Relaxed structures: MgCd2ZnO4

Biaxial strain was applied to MgCd2ZnO4 in the (100) plane. Positive strain is tensile. Indices refer to the conventional cell of the ordered crystal (Pm). The atoms and the rest of the lattice relaxed, so that the only stress is the imposed one.

MgCd2ZnO4 (Pm), -1.6% biaxial strain in the (100) plane, relaxed in PBEsol (VASP):
{"group": "Pm", "cell": {"a": 5.416, "b": 3.353, "c": 6.031, "beta": 90.05}, "sites": [["Cd", "1a", 0.8029, 0, 0.3521], ["Cd", "1b", 0.3054, 0.5, 0.1484], ["Mg", "1b", 0.8069, 0.5, 0.8274], ["O", "1a", 0.2108, 0, 0.3615], ["O", "1a", 0.6768, 0, 0.6952], ["O", "1b", 0.1741, 0.5, 0.8051], ["O", "1b", 0.7124, 0.5, 0.1383], ["Zn", "1a", 0.3109, 0, 0.672]]}

MgCd2ZnO4 (Pm), -0.8% biaxial strain in the (100) plane, relaxed in PBEsol (VASP):
{"group": "Pm", "cell": {"a": 5.349, "b": 3.38, "c": 6.08, "beta": 90.05}, "sites": [["Cd", "1a", 0.798, 0, 0.3513], ["Cd", "1b", 0.3005, 0.5, 0.1494], ["Mg", "1b", 0.8056, 0.5, 0.8272], ["O", "1a", 0.2137, 0, 0.3619], ["O", "1a", 0.6802, 0, 0.6949], ["O", "1b", 0.1777, 0.5, 0.8054], ["O", "1b", 0.7154, 0.5, 0.1379], ["Zn", "1a", 0.3091, 0, 0.6721]]}

MgCd2ZnO4 (Pm), +0.8% biaxial strain in the (100) plane, relaxed in PBEsol (VASP):
{"group": "Pm", "cell": {"a": 5.194, "b": 3.435, "c": 6.178, "beta": 90.05}, "sites": [["Cd", "1a", 0.7871, 0, 0.3503], ["Cd", "1b", 0.2895, 0.5, 0.1508], ["Mg", "1b", 0.8016, 0.5, 0.8268], ["O", "1a", 0.2213, 0, 0.3622], ["O", "1a", 0.6876, 0, 0.6944], ["O", "1b", 0.1853, 0.5, 0.8058], ["O", "1b", 0.7229, 0.5, 0.1376], ["Zn", "1a", 0.3047, 0, 0.6721]]}

MgCd2ZnO4 (Pm), +1.6% biaxial strain in the (100) plane, relaxed in PBEsol (VASP):
{"group": "Pm", "cell": {"a": 5.093, "b": 3.462, "c": 6.227, "beta": 90.06}, "sites": [["Cd", "1a", 0.7798, 0, 0.35], ["Cd", "1b", 0.2818, 0.5, 0.1513], ["Mg", "1b", 0.7984, 0.5, 0.8265], ["O", "1a", 0.2273, 0, 0.3623], ["O", "1a", 0.6925, 0, 0.6942], ["O", "1b", 0.1903, 0.5, 0.8058], ["O", "1b", 0.7287, 0.5, 0.1375], ["Zn", "1a", 0.3012, 0, 0.6723]]}

MgCd2ZnO4 (Pm), +1.6% biaxial strain in the (100) plane, other dimensions held, relaxed in PBEsol (VASP):
{"group": "Pm", "cell": {"a": 5.278, "b": 3.462, "c": 6.227, "beta": 90.04}, "sites": [["Cd", "1a", 0.7901, 0, 0.349], ["Cd", "1b", 0.2926, 0.5, 0.1522], ["Mg", "1b", 0.8028, 0.5, 0.827], ["O", "1a", 0.2182, 0, 0.3623], ["O", "1a", 0.6858, 0, 0.6928], ["O", "1b", 0.1843, 0.5, 0.8072], ["O", "1b", 0.7198, 0.5, 0.1378], ["Zn", "1a", 0.3063, 0, 0.6717]]}
